Relaxed structures: PbCd2STe2

Films of PbCd2STe2 with (11-20) faces were cut to different thicknesses. Each has the bulk's composition, and bare surfaces. Indices refer to the conventional cell of the ordered crystal (P3m1). The in-plane lattice was held at the bulk's, and all atoms relaxed.

PbCd2STe2 (P3m1), relaxed in HSE06:
{"group": "P3m1", "cell": {"a": 4.674, "c": 11.31}, "sites": [["Cd", "1a", 0, 0, 0.3245], ["Cd", "1c", "2/3", "1/3", 0.6572], ["Pb", "1b", "1/3", "2/3", 0.0237], ["S", "1a", 0, 0, 0.0983], ["Te", "1b", "1/3", "2/3", 0.7406], ["Te", "1c", "2/3", "1/3", 0.4056]]}

PbCd2STe2 (P3m1), relaxed in PBEsol:
{"group": "P3m1", "cell": {"a": 4.652, "c": 11.016}, "sites": [["Cd", "1a", 0, 0, 0.3236], ["Cd", "1c", "2/3", "1/3", 0.6595], ["Pb", "1b", "1/3", "2/3", 0.0268], ["S", "1a", 0, 0, 0.0942], ["Te", "1b", "1/3", "2/3", 0.7418], ["Te", "1c", "2/3", "1/3", 0.4042]]}

The (11-20) surface of PbCd2STe2 (P3m1), 4.7 Å film, relaxed in HSE06:
12
Lattice="11.3025 0 0 0 8.0975 0 0 0 15.3342" pbc="T T F"
Te 6.546 1.11 6.312
Te 2.781 3.874 6.268
Pb 11.018 4.107 6.28
S 10.278 6.691 6.959
Cd 3.942 1.552 7.278
Cd 7.819 6.959 7.353
Cd 7.819 2.911 7.981
Cd 3.942 5.601 8.057
S 10.278 2.642 8.375
Te 6.546 5.159 9.022
Pb 11.018 0.058 9.054
Te 2.781 7.923 9.066

The (11-20) surface of PbCd2STe2 (P3m1), 4.7 Å film, relaxed in PBEsol:
12
Lattice="11.0185 0 0 0 8.0557 0 0 0 15.3342" pbc="T T F"
Te 2.719 3.853 6.239
Te 6.393 1.108 6.309
Pb 10.697 4.066 6.296
S 10.056 6.67 6.878
Cd 3.826 1.552 7.303
Cd 7.629 6.918 7.347
Cd 7.629 2.89 7.987
Cd 3.826 5.58 8.031
S 10.056 2.642 8.457
Pb 10.697 0.038 9.039
Te 6.393 5.136 9.025
Te 2.719 7.88 9.095

The (11-20) surface of PbCd2STe2 (P3m1), 4.7 Å film, relaxed in r2SCAN:
12
Lattice="11.2291 0 0 0 8.1085 0 0 0 15.3342" pbc="T T F"
Te 6.51 1.109 6.309
Te 2.76 3.895 6.256
Pb 10.92 4.09 6.273
S 10.232 6.695 6.923
Cd 3.91 1.575 7.286
Cd 7.777 6.963 7.35
Cd 7.777 2.909 7.984
Cd 3.91 5.629 8.049
S 10.232 2.64 8.411
Te 6.51 5.163 9.025
Pb 10.92 0.036 9.061
Te 2.76 7.949 9.078

The (11-20) surface of PbCd2STe2 (P3m1), 7.0 Å film, relaxed in HSE06:
18
Lattice="11.3025 0 0 0 8.0975 0 0 0 17.6683" pbc="T T F"
Te 6.821 1.386 6.386
Pb 10.876 3.931 6.417
Te 2.702 4.034 6.405
S 10.247 6.526 6.668
Cd 4.092 1.689 6.983
Cd 7.809 6.965 7.033
Cd 7.686 2.602 8.834
S 10.249 2.902 8.834
Cd 3.568 5.165 8.834
Te 6.505 5.242 8.834
Te 2.95 7.977 8.834
Pb 11.099 8.025 8.834
Cd 7.809 6.965 10.636
Cd 4.092 1.689 10.685
S 10.247 6.526 11
Te 6.821 1.386 11.282
Pb 10.876 3.931 11.252
Te 2.702 4.034 11.263

The (11-20) surface of PbCd2STe2 (P3m1), 7.0 Å film, relaxed in PBEsol:
18
Lattice="11.0185 0 0 0 8.0557 0 0 0 17.6683" pbc="T T F"
Te 6.672 1.382 6.404
Pb 10.568 3.9 6.41
Te 2.642 4.03 6.394
S 10.03 6.501 6.627
Cd 3.979 1.697 7.038
Cd 7.627 6.934 7.081
Cd 7.508 2.571 8.834
S 10.039 2.882 8.834
Cd 3.435 5.114 8.834
Te 6.334 5.191 8.834
Te 2.843 7.918 8.834
Pb 10.763 7.995 8.834
Cd 3.979 1.697 10.63
Cd 7.627 6.934 10.588
S 10.03 6.501 11.041
Te 6.672 1.382 11.265
Pb 10.568 3.9 11.259
Te 2.642 4.03 11.275

The (11-20) surface of PbCd2STe2 (P3m1), 7.0 Å film, relaxed in r2SCAN:
18
Lattice="11.2291 0 0 0 8.1085 0 0 0 17.6683" pbc="T T F"
Te 6.789 1.385 6.388
Pb 10.785 3.929 6.399
Te 2.684 4.041 6.39
S 10.203 6.536 6.65
Cd 4.068 1.704 7.011
Cd 7.772 6.976 7.059
Cd 7.645 2.6 8.834
S 10.2 2.927 8.834
Cd 3.512 5.154 8.834
Te 6.453 5.237 8.834
Te 2.913 7.978 8.834
Pb 11.002 8.049 8.834
Cd 7.772 6.976 10.609
Cd 4.068 1.704 10.657
S 10.203 6.536 11.019
Te 6.789 1.385 11.28
Pb 10.785 3.929 11.269
Te 2.684 4.041 11.279

The (11-20) surface of PbCd2STe2 (P3m1), 9.3 Å film, relaxed in HSE06:
24
Lattice="11.3025 0 0 0 8.0975 0 0 0 20.0025" pbc="T T F"
Te 6.747 1.343 6.291
Te 2.73 4.016 6.427
Pb 10.907 3.997 6.359
S 10.264 6.569 6.843
Cd 4.079 1.669 7.072
Cd 7.826 7.037 7.17
Cd 7.632 2.631 8.648
S 10.191 2.798 8.656
Cd 3.758 5.23 8.729
Pb 11.083 0.036 8.944
Te 2.926 7.962 8.863
Te 6.627 5.294 8.982
Te 6.627 1.245 11.021
Te 2.926 3.914 11.14
Pb 11.083 4.085 11.059
Cd 3.758 1.182 11.273
S 10.191 6.847 11.346
Cd 7.632 6.68 11.355
Cd 7.826 2.989 12.832
Cd 4.079 5.718 12.931
S 10.264 2.52 13.16
Pb 10.907 8.046 13.643
Te 2.73 8.065 13.575
Te 6.747 5.392 13.711

The (11-20) surface of PbCd2STe2 (P3m1), 9.3 Å film, relaxed in PBEsol:
24
Lattice="11.0185 0 0 0 8.0557 0 0 0 20.0025" pbc="T T F"
Te 6.641 1.348 6.375
Pb 10.605 3.893 6.377
Te 2.681 4.017 6.418
S 10.031 6.471 6.663
Cd 3.996 1.7 7.146
Cd 7.653 6.957 7.169
Cd 7.481 2.619 8.73
Cd 3.595 5.22 8.742
Pb 10.714 0.05 8.809
S 10.015 2.859 8.786
Te 2.785 7.942 8.872
Te 6.441 5.258 8.979
Te 6.441 1.231 11.024
Te 2.785 3.914 11.131
Pb 10.714 4.078 11.193
S 10.015 6.886 11.217
Cd 3.595 1.192 11.26
Cd 7.481 6.647 11.272
Cd 7.653 2.929 12.834
Cd 3.996 5.728 12.856
S 10.031 2.443 13.34
Te 6.641 5.376 13.628
Pb 10.605 7.921 13.626
Te 2.681 8.045 13.584

The (11-20) surface of PbCd2STe2 (P3m1), 9.3 Å film, relaxed in r2SCAN:
24
Lattice="11.2291 0 0 0 8.1085 0 0 0 20.0025" pbc="T T F"
Te 6.769 1.367 6.353
Pb 10.792 3.92 6.402
Te 2.7 3.998 6.408
S 10.208 6.509 6.703
Cd 4.09 1.693 7.122
Cd 7.803 7.016 7.147
Cd 7.604 2.644 8.738
Cd 3.679 5.226 8.716
Pb 10.983 0.086 8.793
S 10.159 2.921 8.833
Te 6.553 5.302 8.948
Te 2.879 7.97 8.865
Te 6.553 1.248 11.055
Te 2.879 3.916 11.138
Pb 10.983 4.14 11.21
S 10.159 6.975 11.169
Cd 3.679 1.171 11.287
Cd 7.604 6.698 11.264
Cd 7.803 2.962 12.855
Cd 4.09 5.747 12.881
S 10.208 2.454 13.299
Te 6.769 5.421 13.649
Pb 10.792 7.974 13.601
Te 2.7 8.052 13.594

The (11-20) surface of PbCd2STe2 (P3m1), 11.7 Å film, relaxed in HSE06:
30
Lattice="11.3025 0 0 0 8.0975 0 0 0 22.3367" pbc="T T F"
Te 6.767 1.392 6.341
Pb 10.9 3.988 6.333
Te 2.713 4.058 6.435
S 10.261 6.582 6.742
Cd 4.084 1.721 7.061
Cd 7.827 7.044 7.106
S 10.232 2.813 8.648
Cd 7.684 2.639 8.718
Cd 3.705 5.263 8.77
Te 6.582 5.284 8.87
Te 2.949 8.014 8.875
Pb 11.084 8.09 8.868
Cd 3.944 1.293 11.168
Te 6.82 1.328 11.168
Te 2.85 3.957 11.168
Pb 10.968 3.999 11.168
S 10.173 6.648 11.168
Cd 7.59 6.655 11.168
Te 6.582 5.284 13.467
Te 2.949 8.014 13.462
Pb 11.084 8.09 13.468
Cd 7.684 2.639 13.618
Cd 3.705 5.263 13.566
S 10.232 2.813 13.689
Cd 7.827 7.044 15.231
Cd 4.084 1.721 15.276
S 10.261 6.582 15.594
Te 2.713 4.058 15.901
Te 6.767 1.392 15.996
Pb 10.9 3.988 16.004

The (11-20) surface of PbCd2STe2 (P3m1), 11.7 Å film, relaxed in PBEsol:
30
Lattice="11.0185 0 0 0 8.0557 0 0 0 22.3367" pbc="T T F"
Pb 10.613 3.911 6.313
Te 6.642 1.374 6.401
Te 2.679 4.051 6.443
S 10.03 6.495 6.644
Cd 3.993 1.729 7.139
Cd 7.648 6.972 7.148
S 10.046 2.811 8.68
Pb 10.751 0.004 8.802
Cd 7.521 2.618 8.76
Cd 3.575 5.222 8.802
Te 6.423 5.245 8.925
Te 2.839 7.964 8.896
Cd 3.776 1.303 11.168
Te 6.624 1.341 11.168
Te 2.686 3.941 11.168
Pb 10.581 4.047 11.168
Cd 7.423 6.669 11.168
S 9.982 6.743 11.168
Te 6.423 5.245 13.412
Te 2.839 7.964 13.441
Pb 10.751 0.004 13.535
Cd 3.575 5.222 13.534
Cd 7.521 2.618 13.576
S 10.046 2.811 13.657
Cd 3.993 1.729 15.198
Cd 7.648 6.972 15.189
S 10.03 6.495 15.693
Te 6.642 1.374 15.935
Te 2.679 4.051 15.893
Pb 10.613 3.911 16.024

The (11-20) surface of PbCd2STe2 (P3m1), 11.7 Å film, relaxed in r2SCAN:
30
Lattice="11.2291 0 0 0 8.1085 0 0 0 22.3367" pbc="T T F"
Te 6.64 1.399 6.344
Pb 10.819 4.188 6.296
Te 2.692 4.104 6.405
S 10.266 6.802 6.927
Cd 3.973 1.742 7.107
Cd 7.794 7.152 7.223
S 10.186 2.82 8.467
Cd 7.657 2.647 8.676
Cd 3.639 5.26 8.776
Te 6.522 5.276 8.85
Te 2.87 8.014 8.908
Pb 10.968 0.024 9.131
Cd 4.019 1.253 11.168
Te 6.921 1.256 11.168
Pb 10.907 3.637 11.168
Te 2.856 3.905 11.168
S 10.173 6.204 11.168
Cd 7.617 6.516 11.168
Pb 10.968 0.024 13.206
Te 2.87 8.014 13.428
Te 6.522 5.276 13.486
Cd 3.639 5.26 13.561
Cd 7.657 2.647 13.661
S 10.186 2.82 13.87
Cd 7.794 7.152 15.114
Cd 3.973 1.742 15.23
S 10.266 6.802 15.41
Te 2.692 4.104 15.932
Te 6.64 1.399 15.992
Pb 10.819 4.188 16.041
